Relaxed structures: Ga2Al3Sb5

In Ga2Al3Sb5, a fraction x of the Ga atoms was replaced by In. Every composition used one cell of 10 atoms with 2 of these sites, and the atoms and the lattice relaxed.

Ga2Al3Sb5 (Imm2), relaxed in rev-vdW-DF2 (CP2K):
{"group": "Imm2", "cell": {"a": 4.41, "b": 22.01, "c": 6.207}, "sites": [["Al", "2a", 0, 0, 0.0004], ["Al", "4d", 0, 0.3999, 0.0008], ["Ga", "4d", 0, 0.2008, 0.9997], ["Sb", "2b", 0, 0.5, 0.7502], ["Sb", "4d", 0, 0.1002, 0.7502], ["Sb", "4d", 0, 0.3002, 0.749]]}

InGaAl3Sb5 (Cm), relaxed in rev-vdW-DF2 (CP2K):
{"group": "Cm", "cell": {"a": 23.153, "b": 4.459, "c": 6.3, "beta": 105.75}, "sites": [["Al", "2a", 0.0026, 0, 0.0016], ["Al", "2a", 0.0977, 0.5, 0.5964], ["Al", "2a", 0.4026, 0, 0.4032], ["Ga", "2a", 0.1967, 0, 0.198], ["In", "2a", 0.3002, 0.5, 0.8003], ["Sb", "2a", 0.1, 0, 0.8434], ["Sb", "2a", 0.1946, 0.5, 0.4383], ["Sb", "2a", 0.2998, 0, 0.0765], ["Sb", "2a", 0.406, 0.5, 0.6484], ["Sb", "2a", 0.5, 0, 0.2439]]}

In2Al3Sb5 (Imm2), relaxed in rev-vdW-DF2 (CP2K):
{"group": "Imm2", "cell": {"a": 4.514, "b": 22.598, "c": 6.374}, "sites": [["Al", "2a", 0, 0, 0.0021], ["Al", "4d", 0, 0.4052, 0.0006], ["In", "4d", 0, 0.197, 0.9995], ["Sb", "2b", 0, 0.5, 0.2615], ["Sb", "4d", 0, 0.0942, 0.2628], ["Sb", "4d", 0, 0.3055, 0.2303]]}
